Crystal record: NiMg3 (Pm-3m)

NiMg3 was modelled from NiCd3 (Pm-3m) by replacing Cd by Mg.

Method
Structure relaxed by PBEsol in the program VASP. Relaxed separately: the machine-learned potential PET-OMat-S and LDA (GPAW).

Computing times, on virtual CPUs of a shared Intel Xeon server
Method | k-points | One run
PBEsol (VASP) | 9×9×9 | not given
LDA (GPAW) | 9×9×9 | 80 s on 2 CPUs
r2SCAN (VASP) | 9×9×9 | not given
PET-OMat-S | n/a | under 1 s on 1 CPU
One run is the wall time to compute the 4-atom cell from scratch, at fixed geometry with those k-points, plus any analysis of its bands, orbitals and charges, which differs between methods.

A machine-learned potential finds that this structure, once disturbed, distorts and gains at least 103 meV per atom. The properties listed below are for a state with no moment on Ni. The density of states is a broadened average over interpolated bands, and can be 20% or more from the value at the Fermi level itself.

Structure
data_NiMg3
_symmetry_space_group_name_H-M 'Pm-3m'
_symmetry_Int_Tables_number 221
_cell_length_a 4.102
_cell_length_b 4.102
_cell_length_c 4.102
_cell_angle_alpha 90
_cell_angle_beta 90
_cell_angle_gamma 90
loop_
_atom_site_label
_atom_site_fract_x
_atom_site_fract_y
_atom_site_fract_z
Ni1 0 0 0
Mg1 0 0.5 0.5

Properties
Formation energy (eV/atom): PBEsol gives 0.028, PET-OMat-S gives 0.005, LDA gives 0.021
Volume per atom (Å³): PBEsol gives 17.25, PET-OMat-S gives 17.59, LDA gives 16.43
Bulk modulus (GPa): PBEsol gives 61, PET-OMat-S gives 61, LDA gives 67
Density of states at E_F (states/eV per atom): PBEsol gives 0.43, LDA gives 0.41
Shear modulus (GPa): PBEsol gives 31, PET-OMat-S gives 27, LDA gives 34
Debye temperature from elasticity (K): PBEsol gives 405, PET-OMat-S gives 375, LDA gives 416
Highest phonon at Γ (cm⁻¹): PBEsol gives 340, PET-OMat-S gives 331

It has no band gap in PBEsol, and the states at the Fermi level are mainly Ni d.

Stability
At 0 K, PBEsol finds no imaginary vibration at the zone centre, though PET-OMat-S finds it unstable, with imaginary vibration in a supercell of 32 atoms (down to 67i cm⁻¹). In PBEsol it is unstable against its elements.